Crystal record: LaNbO2S2 (R-3m)

LaNbO2S2 was derived from LaTaO2S2 (R-3m; itself made from CeO2 by substitution) by replacing Ta by Nb.

PBE: plane-wave DFT, gave the structure
PET-OMat-S: machine-learned potential, relaxed for itself

Computing times, on virtual CPUs of a shared Intel Xeon (Granite Rapids) server
Method | k-points | One run
PBE | 11×11×11 | 66 s on 1 CPU
PET-OMat-S | n/a | under 1 s on 1 CPU
One run is the wall time to compute the 6-atom cell from scratch, at fixed geometry with those k-points, plus any analysis of its bands, orbitals and charges, which differs between methods.

A machine-learned potential finds that this structure, once disturbed, distorts and gains at least 431 meV per atom. The formation energy's elemental references include the S8 molecule. In PBE, the valence edge lies off the points of symmetry and was only roughly located, which at times puts the hole mass 10% or more off.

{"space_group": "R-3m (No. 166, hexagonal axes)", "abc_angstrom": [3.787, 3.787, 25.934], "angles": [90, 90, 120], "sites": [["O", "6c", 0, 0, 0.3458], ["S", "6c", 0, 0, 0.0989], ["La", "3b", 0, 0, 0.5], ["Nb", "3a", 0, 0, 0]]}

La has 6 S at 2.81 Å; Nb has 6 O at 2.21 and 2 S at 2.56 Å.

At 0 K, PET-OMat-S finds it unstable, with imaginary vibration at the zone centre (down to 293i cm⁻¹).

Property | PBE | PET-OMat-S
Band gap (eV) | 0.53 | n/a
Formation energy (eV/atom) | −1.705 | n/a
Volume per atom (Å³) | 17.89 | 18.10
Bulk modulus (GPa) | n/a | 102
Harmonic-mean electron mass (m_e) | 0.518 | n/a
Harmonic-mean hole mass (m_e) | 0.55 | n/a

In PBE the gap is indirect; the valence edge is mainly O p; the conduction edge is mainly La d.